Relaxed structures: SnSTe

Biaxial strain was applied to SnSTe in the (010) plane. Positive strain is tensile. Indices refer to the conventional cell of the ordered crystal (P21/m). The atoms and the rest of the lattice relaxed, so that the only stress is the imposed one.

SnSTe (P21/m), relaxed in PBE+D3(BJ):
{"group": "P2_1/m", "cell": {"a": 6.098, "b": 3.873, "c": 6.741, "beta": 92.32}, "sites": [["S", "2e", 0.2433, 0.25, 0.5737], ["Sn", "2e", 0.025, 0.75, 0.739], ["Te", "2e", 0.2974, 0.75, 0.1061]]}

SnSTe (P21/m), +1% biaxial strain in the (010) plane, relaxed in PBE+D3(BJ):
{"group": "P2_1/m", "cell": {"a": 6.159, "b": 3.84, "c": 6.809, "beta": 92.32}, "sites": [["S", "2e", 0.2417, 0.25, 0.573], ["Sn", "2e", 0.0253, 0.75, 0.7383], ["Te", "2e", 0.2947, 0.75, 0.1042]]}

SnSTe (P21/m), +2% biaxial strain in the (010) plane, relaxed in PBE+D3(BJ):
{"group": "P2_1/m", "cell": {"a": 6.22, "b": 3.817, "c": 6.876, "beta": 92.32}, "sites": [["S", "2e", 0.2395, 0.25, 0.5733], ["Sn", "2e", 0.0242, 0.75, 0.7376], ["Te", "2e", 0.2918, 0.75, 0.102]]}

SnSTe (P21/m), +3% biaxial strain in the (010) plane, relaxed in PBE+D3(BJ):
{"group": "P2_1/m", "cell": {"a": 6.281, "b": 3.799, "c": 6.944, "beta": 92.32}, "sites": [["S", "2e", 0.2368, 0.25, 0.5738], ["Sn", "2e", 0.0228, 0.75, 0.737], ["Te", "2e", 0.2887, 0.75, 0.0999]]}

SnSTe (P21/m), +3% biaxial strain in the (010) plane, other dimensions held, relaxed in PBE+D3(BJ):
{"group": "P2_1/m", "cell": {"a": 6.281, "b": 3.873, "c": 6.944, "beta": 92.32}, "sites": [["S", "2e", 0.233, 0.25, 0.5769], ["Sn", "2e", 0.0182, 0.75, 0.7369], ["Te", "2e", 0.287, 0.75, 0.0991]]}
